Relaxed structures: HfTiGe2O8

In HfTiGe2O8, one Ge atom in 4 (site 1 of 2) was replaced by Al, Ga or Sb. All runs used one cell of 24 atoms, in which the atoms and the lattice relaxed.

Al substituting for Ge (site 1 of 2) in HfTiGe2O8 (I-4m2), 1 in 4, spin-polarized, relaxed in PBE (Quantum ESPRESSO):
{"group": "P-4m2", "cell": {"a": 6.553, "c": 6.302}, "sites": [["Al", "1b", 0.5, 0.5, 0], ["Ge", "1d", 0, 0, 0.5], ["Ge", "2g", 0, 0.5, 0.7538], ["Hf", "1a", 0, 0, 0], ["Hf", "1c", 0.5, 0.5, 0.5], ["O", "4j", 0, 0.1944, 0.3073], ["O", "4j", 0, 0.3121, 0.9485], ["O", "4k", 0.1872, 0.5, 0.5574], ["O", "4k", 0.301, 0.5, 0.1916], ["Ti", "2g", 0, 0.5, 0.2529]]}

Ga substituting for Ge (site 1 of 2) in HfTiGe2O8 (I-4m2), 1 in 4, spin-polarized, relaxed in PBE (Quantum ESPRESSO):
{"group": "P-4m2", "cell": {"a": 6.547, "c": 6.385}, "sites": [["Ga", "1b", 0.5, 0.5, 0], ["Ge", "1d", 0, 0, 0.5], ["Ge", "2g", 0, 0.5, 0.7571], ["Hf", "1a", 0, 0, 0], ["Hf", "1c", 0.5, 0.5, 0.5], ["O", "4j", 0, 0.1944, 0.3092], ["O", "4j", 0, 0.3108, 0.948], ["O", "4k", 0.1869, 0.5, 0.5622], ["O", "4k", 0.2967, 0.5, 0.2029], ["Ti", "2g", 0, 0.5, 0.2617]]}

Sb substituting for Ge (site 1 of 2) in HfTiGe2O8 (I-4m2), 1 in 4, spin-polarized, relaxed in PBE (Quantum ESPRESSO):
{"group": "P-4m2", "cell": {"a": 6.553, "c": 6.665}, "sites": [["Ge", "1d", 0, 0, 0.5], ["Ge", "2g", 0, 0.5, 0.7611], ["Hf", "1a", 0, 0, 0], ["Hf", "1c", 0.5, 0.5, 0.5], ["O", "4j", 0, 0.2002, 0.3216], ["O", "4j", 0, 0.2994, 0.927], ["O", "4k", 0.1856, 0.5, 0.5665], ["O", "4k", 0.2936, 0.5, 0.2218], ["Sb", "1b", 0.5, 0.5, 0], ["Ti", "2g", 0, 0.5, 0.313]]}
